Relaxed structures: MnCo2Ge

One point defect at a time was put into MnCo2Ge: Co vacancy; Ge-on-Co antisite; Ge vacancy. The perfect cell has 32 atoms. Its lattice was held, and the atoms relaxed.

A neutral Co vacancy in MnCo2Ge (Fm-3m), 32-atom cell, spin-polarized, relaxed in PBE (VASP):
{"group": "F-43m", "cell": {"a": 11.463}, "sites": [["Co", "4b", 0, 0, 0.5], ["Co", "4c", 0.25, 0.25, 0.25], ["Co", "4d", 0.25, 0.25, 0.75], ["Co", "24f", 0, 0, 0.2537], ["Co", "24g", 0.0002, 0.25, 0.75], ["Ge", "16e", 0.1215, 0.1215, 0.8785], ["Ge", "16e", 0.1258, 0.1258, 0.3742], ["Mn", "16e", 0.1194, 0.1194, 0.1194], ["Mn", "16e", 0.1255, 0.1255, 0.6255]]}

A neutral Ge-on-Co antisite in MnCo2Ge (Fm-3m), 32-atom cell, spin-polarized, relaxed in PBE (VASP):
{"group": "F-43m", "cell": {"a": 11.463}, "sites": [["Co", "4b", 0, 0, 0.5], ["Co", "4c", 0.25, 0.25, 0.25], ["Co", "4d", 0.25, 0.25, 0.75], ["Co", "24f", 0, 0, 0.2478], ["Co", "24g", 0.0005, 0.25, 0.25], ["Ge", "4a", 0, 0, 0], ["Ge", "16e", 0.1248, 0.1248, 0.3752], ["Ge", "16e", 0.1322, 0.1322, 0.8678], ["Mn", "16e", 0.1234, 0.1234, 0.6234], ["Mn", "16e", 0.1259, 0.1259, 0.1259]]}

A neutral Ge vacancy in MnCo2Ge (Fm-3m), 32-atom cell, spin-polarized, relaxed in PBE (VASP):
{"group": "Fm-3m", "cell": {"a": 11.463}, "sites": [["Co", "32f", 0.124, 0.124, 0.376], ["Co", "32f", 0.1246, 0.1246, 0.1246], ["Ge", "4a", 0, 0, 0], ["Ge", "24d", 0, 0.25, 0.25], ["Mn", "8c", 0.25, 0.25, 0.25], ["Mn", "24e", 0, 0, 0.2543]]}
